Relaxed structures: Mg9Zr3ZnCu23

A second Zn atom was put on Cu sites at different distances from the first, in Zn-doped Mg3ZrCu8. All runs used one cell of 36 atoms, in which the atoms and the lattice relaxed.

Mg9Zr3ZnCu23 (P31m), relaxed in r2SCAN:
{"group": "P31m", "cell": {"a": 8.582, "c": 8.033}, "sites": [["Cu", "1a", 0, 0, 0.0687], ["Cu", "2b", "1/3", "2/3", 0.0678], ["Cu", "2b", "1/3", "2/3", 0.5664], ["Cu", "3c", 0, 0.1691, 0.8216], ["Cu", "3c", 0, 0.8303, 0.3183], ["Cu", "6d", 0.164, 0.6665, 0.3181], ["Cu", "6d", 0.1653, 0.4982, 0.8197], ["Mg", "3c", 0, 0.3358, 0.5161], ["Mg", "3c", 0, 0.6628, 0.6286], ["Mg", "3c", 0, 0.6671, 0.9985], ["Zn", "1a", 0, 0, 0.5686], ["Zr", "3c", 0, 0.3339, 0.1353]]}

Mg9Zr3ZnCu23 (P31m), relaxed in PBEsol:
{"group": "P31m", "cell": {"a": 8.541, "c": 8.0}, "sites": [["Cu", "1a", 0, 0, 0.9313], ["Cu", "2b", "1/3", "2/3", 0.4333], ["Cu", "2b", "1/3", "2/3", 0.9321], ["Cu", "3c", 0, 0.1696, 0.6821], ["Cu", "3c", 0, 0.8308, 0.1782], ["Cu", "6d", 0.1641, 0.4976, 0.6823], ["Cu", "6d", 0.1652, 0.6671, 0.18], ["Mg", "3c", 0, 0.333, 0.0007], ["Mg", "3c", 0, 0.3372, 0.3713], ["Mg", "3c", 0, 0.664, 0.4848], ["Zn", "1a", 0, 0, 0.4312], ["Zr", "3c", 0, 0.6662, 0.8649]]}

Mg9Zr3Zn2Cu22 (Cm), close pair, relaxed in r2SCAN:
{"group": "Cm", "cell": {"a": 8.595, "b": 14.9, "c": 8.043, "beta": 90.06}, "sites": [["Cu", "2a", 0.1662, 0.5, 0.9319], ["Cu", "2a", 0.3369, 0.5, 0.1767], ["Cu", "4b", 0.0818, 0.4152, 0.1781], ["Cu", "4b", 0.0824, 0.0826, 0.1799], ["Cu", "4b", 0.0826, 0.2505, 0.1808], ["Cu", "4b", 0.1668, 0.1665, 0.4338], ["Cu", "4b", 0.167, 0.1663, 0.9327], ["Cu", "4b", 0.2507, 0.0825, 0.6821], ["Cu", "4b", 0.2511, 0.2513, 0.6819], ["Cu", "4b", 0.2517, 0.4148, 0.6814], ["Cu", "4b", 0.335, 0.1668, 0.1808], ["Cu", "4b", 0.4975, 0.3335, 0.6818], ["Mg", "2a", 0.0029, 0, 0.4841], ["Mg", "2a", 0.3278, 0, 0.3673], ["Mg", "2a", 0.3348, 0, 0.0008], ["Mg", "4b", 0.3317, 0.3352, 0.0021], ["Mg", "4b", 0.3353, 0.3314, 0.3717], ["Mg", "4b", 0.499, 0.1686, 0.484], ["Zn", "2a", 0.1706, 0.5, 0.4275], ["Zn", "2a", 0.4969, 0, 0.6832], ["Zr", "2a", 0.0011, 0, 0.8641], ["Zr", "4b", 0.4988, 0.171, 0.8672]]}

Mg9Zr3Zn2Cu22 (Cm), close pair, relaxed in PBEsol:
{"group": "Cm", "cell": {"a": 8.556, "b": 14.831, "c": 8.01, "beta": 90.05}, "sites": [["Cu", "2a", 0.0004, 0, 0.0681], ["Cu", "2a", 0.3299, 0.5, 0.8235], ["Cu", "4b", 0.084, 0.2494, 0.8196], ["Cu", "4b", 0.0843, 0.4174, 0.8203], ["Cu", "4b", 0.0849, 0.0848, 0.8221], ["Cu", "4b", 0.1691, 0.3335, 0.3178], ["Cu", "4b", 0.3316, 0.1668, 0.8195], ["Cu", "4b", 0.415, 0.4149, 0.3182], ["Cu", "4b", 0.4156, 0.2513, 0.3177], ["Cu", "4b", 0.416, 0.0825, 0.3176], ["Cu", "4b", 0.4996, 0.1663, 0.0675], ["Cu", "4b", 0.4998, 0.1665, 0.5665], ["Mg", "2a", 0.1636, 0.5, 0.5151], ["Mg", "2a", 0.3322, 0, 0.9997], ["Mg", "2a", 0.3389, 0, 0.6329], ["Mg", "4b", 0.1678, 0.1688, 0.5153], ["Mg", "4b", 0.3314, 0.3314, 0.6286], ["Mg", "4b", 0.3348, 0.335, 0.9987], ["Zn", "2a", 0.1697, 0, 0.3166], ["Zn", "2a", 0.4963, 0.5, 0.5724], ["Zr", "2a", 0.1657, 0.5, 0.1356], ["Zr", "4b", 0.1677, 0.1708, 0.1325]]}

Mg9Zr3Zn2Cu22 (P31m), middle pair, relaxed in r2SCAN:
{"group": "P31m", "cell": {"a": 8.605, "c": 8.027}, "sites": [["Cu", "2b", "1/3", "2/3", 0.0679], ["Cu", "2b", "1/3", "2/3", 0.5661], ["Cu", "3c", 0, 0.1707, 0.8201], ["Cu", "3c", 0, 0.8299, 0.3186], ["Cu", "6d", 0.1644, 0.6675, 0.3185], ["Cu", "6d", 0.1651, 0.4988, 0.8197], ["Mg", "3c", 0, 0.3352, 0.5162], ["Mg", "3c", 0, 0.6624, 0.6287], ["Mg", "3c", 0, 0.669, 0.9986], ["Zn", "1a", 0, 0, 0.0674], ["Zn", "1a", 0, 0, 0.5694], ["Zr", "3c", 0, 0.3408, 0.1357]]}

Mg9Zr3Zn2Cu22 (P31m), middle pair, relaxed in PBEsol:
{"group": "P31m", "cell": {"a": 8.566, "c": 7.993}, "sites": [["Cu", "2b", "1/3", "2/3", 0.068], ["Cu", "2b", "1/3", "2/3", 0.5664], ["Cu", "3c", 0, 0.1706, 0.8203], ["Cu", "3c", 0, 0.83, 0.3182], ["Cu", "6d", 0.1644, 0.6674, 0.3181], ["Cu", "6d", 0.1651, 0.4987, 0.8201], ["Mg", "3c", 0, 0.3355, 0.5154], ["Mg", "3c", 0, 0.6624, 0.6288], ["Mg", "3c", 0, 0.6685, 0.9994], ["Zn", "1a", 0, 0, 0.0675], ["Zn", "1a", 0, 0, 0.5694], ["Zr", "3c", 0, 0.3405, 0.1355]]}

Mg9Zr3Zn2Cu22 (P31m), far pair, relaxed in r2SCAN:
{"group": "P31m", "cell": {"a": 8.605, "c": 8.026}, "sites": [["Cu", "1a", 0, 0, 0.0671], ["Cu", "1a", 0, 0, 0.5661], ["Cu", "2b", "1/3", "2/3", 0.0679], ["Cu", "3c", 0, 0.1684, 0.8196], ["Cu", "3c", 0, 0.8309, 0.3175], ["Cu", "6d", 0.1637, 0.6668, 0.3177], ["Cu", "6d", 0.1639, 0.4976, 0.8213], ["Mg", "3c", 0, 0.3306, 0.5155], ["Mg", "3c", 0, 0.6661, 0.999], ["Mg", "3c", 0, 0.671, 0.6292], ["Zn", "2b", "1/3", "2/3", 0.5682], ["Zr", "3c", 0, 0.3325, 0.1354]]}

Mg9Zr3Zn2Cu22 (P31m), far pair, relaxed in PBEsol:
{"group": "P31m", "cell": {"a": 8.565, "c": 7.993}, "sites": [["Cu", "1a", 0, 0, 0.4337], ["Cu", "1a", 0, 0, 0.9328], ["Cu", "2b", "1/3", "2/3", 0.932], ["Cu", "3c", 0, 0.169, 0.6828], ["Cu", "3c", 0, 0.8315, 0.1801], ["Cu", "6d", 0.1638, 0.497, 0.6826], ["Cu", "6d", 0.1639, 0.6662, 0.1784], ["Mg", "3c", 0, 0.329, 0.3705], ["Mg", "3c", 0, 0.3338, 0.0003], ["Mg", "3c", 0, 0.6696, 0.4854], ["Zn", "2b", "1/3", "2/3", 0.4316], ["Zr", "3c", 0, 0.6674, 0.8649]]}
